Ru2PdNiSi4 (Pm)

This crystal was modelled from Pt2PdNiSi4 (Pm; itself made from PtSi by substitution) by replacing Pt by Ru.

Method
The DFT code relaxed the cell in PBE, with the DFT code's soft PAW datasets, plane waves to 420 eV, Gaussian smearing of 0.1 eV. A copy was also relaxed with the machine-learned potential SevenNet-0.

Computing times, on virtual CPUs of a shared Intel Xeon (Granite Rapids) server
Method | k-points | One run
PBE | 7×11×7 | 2.6 min on 1 CPU
SevenNet-0 | n/a | under 1 s on 1 CPU
One run is the wall time to compute the 8-atom cell from scratch, at fixed geometry with those k-points, plus any analysis of its bands, orbitals and charges, which differs between methods.

The cell's proportions changed by 23% as it relaxed. The density of states is a broadened average over interpolated bands, and can be 20% or more from the value at the Fermi level itself. The properties listed below are for a state with no moment on Ni.

Properties
Property | PBE | SevenNet-0
Formation energy (eV/atom) | −0.563 | −0.603
Volume per atom (Å³) | 13.66 | 13.61
Bulk modulus (GPa) | n/a | 180
Density of states at E_F (states/eV per atom) | 0.33 | n/a

It has no band gap in PBE.

Stability
At 0 K, SevenNet-0 finds no imaginary vibration in a supercell of 16 atoms.

Structure
The crystal is monoclinic (Pm). Its primitive cell in extended XYZ format, in Å:
8
Lattice="5.5984 0 0.0037 0 3.0654 0 0.004 0 6.3665" pbc="T T T"
Si 3.817 0 0.376
Si 1.827 1.533 6.047
Si 1.046 0 2.754
Si 4.526 1.533 3.508
Ni 5.572 1.533 1.307
Pd 0.032 0 5.146
Ru 2.823 0 4.439
Ru 2.768 1.533 1.903